Relaxed structures: TaNbCN

In TaNbCN, every Ta atom was replaced by V or W. Each began in the structure of TaNbCN, and the atoms and the lattice relaxed within its symmetry.

WNbCN (R3m), unstable to distortion according to a learned potential, relaxed in PBE (VASP):
{"group": "R3m", "cell": {"a": 3.148, "c": 15.25}, "sites": [["C", "3a", 0, 0, 0.9965], ["N", "3a", 0, 0, 0.4987], ["Nb", "3a", 0, 0, 0.7429], ["W", "3a", 0, 0, 0.2619]]}

WNbCN (R3m), held on the lattice of TaNbCN, relaxed in PBE (VASP):
{"group": "R3m", "cell": {"a": 3.154, "c": 15.508}, "sites": [["C", "3a", 0, 0, 0.0037], ["N", "3a", 0, 0, 0.5023], ["Nb", "3a", 0, 0, 0.2569], ["W", "3a", 0, 0, 0.7371]]}
